Relaxed structures: VRh3

A uniaxial stress strained VRh3 along [111]. Positive strain is tensile. The atoms and the rest of the lattice relaxed, so that the only stress is the imposed one.

VRh3 (Pm-3m), relaxed in rev-vdW-DF2 (Quantum ESPRESSO):
{"group": "Pm-3m", "cell": {"a": 3.782}, "sites": [["Rh", "3c", 0, 0.5, 0.5], ["V", "1a", 0, 0, 0]]}

VRh3 (Pm-3m), -1.5% uniaxial strain along [111], relaxed in r2SCAN (our DFT code):
{"group": "R-3m", "cell": {"a": 5.354, "c": 6.438}, "sites": [["Rh", "9e", 0, 0.5, 0], ["V", "3a", 0, 0, 0]]}

VRh3 (Pm-3m), -1.5% uniaxial strain along [111], relaxed in PBEsol (our DFT code):
{"group": "R-3m", "cell": {"a": 5.327, "c": 6.406}, "sites": [["Rh", "9e", 0, 0.5, 0], ["V", "3a", 0, 0, 0]]}

VRh3 (Pm-3m), -1.5% uniaxial strain along [111], relaxed in rev-vdW-DF2 (Quantum ESPRESSO):
{"group": "R-3m", "cell": {"a": 5.366, "c": 6.453}, "sites": [["Rh", "9e", 0, 0.5, 0], ["V", "3a", 0, 0, 0]]}

VRh3 (Pm-3m), -1.5% uniaxial strain along [111], relaxed in OFR2 (VASP):
{"group": "R-3m", "cell": {"a": 5.337, "c": 6.418}, "sites": [["Rh", "9e", 0, 0.5, 0], ["V", "3a", 0, 0, 0]]}

VRh3 (Pm-3m), -1.5% uniaxial strain along [111], relaxed in HSE06 (our DFT code):
{"group": "R-3m", "cell": {"a": 5.323, "c": 6.401}, "sites": [["Rh", "9e", 0, 0.5, 0], ["V", "3a", 0, 0, 0]]}

VRh3 (Pm-3m), -1.5% uniaxial strain along [111], relaxed in HSE12 (our DFT code):
{"group": "R-3m", "cell": {"a": 5.312, "c": 6.388}, "sites": [["Rh", "9e", 0, 0.5, 0], ["V", "3a", 0, 0, 0]]}

VRh3 (Pm-3m), -0.75% uniaxial strain along [111], relaxed in r2SCAN (our DFT code):
{"group": "R-3m", "cell": {"a": 5.345, "c": 6.487}, "sites": [["Rh", "9e", 0, 0.5, 0], ["V", "3a", 0, 0, 0]]}

VRh3 (Pm-3m), -0.75% uniaxial strain along [111], relaxed in PBEsol (our DFT code):
{"group": "R-3m", "cell": {"a": 5.319, "c": 6.455}, "sites": [["Rh", "9e", 0, 0.5, 0], ["V", "3a", 0, 0, 0]]}

VRh3 (Pm-3m), -0.75% uniaxial strain along [111], relaxed in rev-vdW-DF2 (Quantum ESPRESSO):
{"group": "R-3m", "cell": {"a": 5.357, "c": 6.502}, "sites": [["Rh", "9e", 0, 0.5, 0], ["V", "3a", 0, 0, 0]]}

VRh3 (Pm-3m), -0.75% uniaxial strain along [111], relaxed in OFR2 (VASP):
{"group": "R-3m", "cell": {"a": 5.328, "c": 6.467}, "sites": [["Rh", "9e", 0, 0.5, 0], ["V", "3a", 0, 0, 0]]}

VRh3 (Pm-3m), -0.75% uniaxial strain along [111], relaxed in HSE06 (our DFT code):
{"group": "R-3m", "cell": {"a": 5.314, "c": 6.45}, "sites": [["Rh", "9e", 0, 0.5, 0], ["V", "3a", 0, 0, 0]]}

VRh3 (Pm-3m), -0.75% uniaxial strain along [111], relaxed in HSE12 (our DFT code):
{"group": "R-3m", "cell": {"a": 5.303, "c": 6.437}, "sites": [["Rh", "9e", 0, 0.5, 0], ["V", "3a", 0, 0, 0]]}

VRh3 (Pm-3m), +0.75% uniaxial strain along [111], relaxed in r2SCAN (our DFT code):
{"group": "R-3m", "cell": {"a": 5.329, "c": 6.585}, "sites": [["Rh", "9e", 0, 0.5, 0], ["V", "3a", 0, 0, 0]]}

VRh3 (Pm-3m), +0.75% uniaxial strain along [111], relaxed in PBEsol (our DFT code):
{"group": "R-3m", "cell": {"a": 5.303, "c": 6.553}, "sites": [["Rh", "9e", 0, 0.5, 0], ["V", "3a", 0, 0, 0]]}

VRh3 (Pm-3m), +0.75% uniaxial strain along [111], relaxed in rev-vdW-DF2 (Quantum ESPRESSO):
{"group": "R-3m", "cell": {"a": 5.341, "c": 6.6}, "sites": [["Rh", "9e", 0, 0.5, 0], ["V", "3a", 0, 0, 0]]}

VRh3 (Pm-3m), +0.75% uniaxial strain along [111], relaxed in OFR2 (VASP):
{"group": "R-3m", "cell": {"a": 5.312, "c": 6.565}, "sites": [["Rh", "9e", 0, 0.5, 0], ["V", "3a", 0, 0, 0]]}

VRh3 (Pm-3m), +0.75% uniaxial strain along [111], relaxed in HSE06 (our DFT code):
{"group": "R-3m", "cell": {"a": 5.299, "c": 6.547}, "sites": [["Rh", "9e", 0, 0.5, 0], ["V", "3a", 0, 0, 0]]}

VRh3 (Pm-3m), +0.75% uniaxial strain along [111], relaxed in HSE12 (our DFT code):
{"group": "R-3m", "cell": {"a": 5.288, "c": 6.534}, "sites": [["Rh", "9e", 0, 0.5, 0], ["V", "3a", 0, 0, 0]]}

VRh3 (Pm-3m), +1.5% uniaxial strain along [111], relaxed in r2SCAN (our DFT code):
{"group": "R-3m", "cell": {"a": 5.322, "c": 6.634}, "sites": [["Rh", "9e", 0, 0.5, 0], ["V", "3a", 0, 0, 0]]}

VRh3 (Pm-3m), +1.5% uniaxial strain along [111], relaxed in PBEsol (our DFT code):
{"group": "R-3m", "cell": {"a": 5.296, "c": 6.602}, "sites": [["Rh", "9e", 0, 0.5, 0], ["V", "3a", 0, 0, 0]]}

VRh3 (Pm-3m), +1.5% uniaxial strain along [111], relaxed in rev-vdW-DF2 (Quantum ESPRESSO):
{"group": "R-3m", "cell": {"a": 5.334, "c": 6.65}, "sites": [["Rh", "9e", 0, 0.5, 0], ["V", "3a", 0, 0, 0]]}

VRh3 (Pm-3m), +1.5% uniaxial strain along [111], relaxed in OFR2 (VASP):
{"group": "R-3m", "cell": {"a": 5.305, "c": 6.613}, "sites": [["Rh", "9e", 0, 0.5, 0], ["V", "3a", 0, 0, 0]]}

VRh3 (Pm-3m), +1.5% uniaxial strain along [111], relaxed in HSE06 (our DFT code):
{"group": "R-3m", "cell": {"a": 5.292, "c": 6.596}, "sites": [["Rh", "9e", 0, 0.5, 0], ["V", "3a", 0, 0, 0]]}

VRh3 (Pm-3m), +1.5% uniaxial strain along [111], relaxed in HSE12 (our DFT code):
{"group": "R-3m", "cell": {"a": 5.281, "c": 6.583}, "sites": [["Rh", "9e", 0, 0.5, 0], ["V", "3a", 0, 0, 0]]}

VRh3 (Pm-3m), +1.5% uniaxial strain along [111], other dimensions held, relaxed in r2SCAN (our DFT code):
{"group": "R-3m", "cell": {"a": 5.337, "c": 6.634}, "sites": [["Rh", "9e", 0, 0.5, 0], ["V", "3a", 0, 0, 0]]}

VRh3 (Pm-3m), +1.5% uniaxial strain along [111], other dimensions held, relaxed in PBEsol (our DFT code):
{"group": "R-3m", "cell": {"a": 5.311, "c": 6.602}, "sites": [["Rh", "9e", 0, 0.5, 0], ["V", "3a", 0, 0, 0]]}

VRh3 (Pm-3m), +1.5% uniaxial strain along [111], other dimensions held, relaxed in rev-vdW-DF2 (Quantum ESPRESSO):
{"group": "R-3m", "cell": {"a": 5.349, "c": 6.65}, "sites": [["Rh", "9e", 0, 0.5, 0], ["V", "3a", 0, 0, 0]]}

VRh3 (Pm-3m), +1.5% uniaxial strain along [111], other dimensions held, relaxed in OFR2 (VASP):
{"group": "R-3m", "cell": {"a": 5.32, "c": 6.613}, "sites": [["Rh", "9e", 0, 0.5, 0], ["V", "3a", 0, 0, 0]]}

VRh3 (Pm-3m), +1.5% uniaxial strain along [111], other dimensions held, relaxed in HSE06 (our DFT code):
{"group": "R-3m", "cell": {"a": 5.306, "c": 6.596}, "sites": [["Rh", "9e", 0, 0.5, 0], ["V", "3a", 0, 0, 0]]}

VRh3 (Pm-3m), +1.5% uniaxial strain along [111], other dimensions held, relaxed in HSE12 (our DFT code):
{"group": "R-3m", "cell": {"a": 5.295, "c": 6.583}, "sites": [["Rh", "9e", 0, 0.5, 0], ["V", "3a", 0, 0, 0]]}
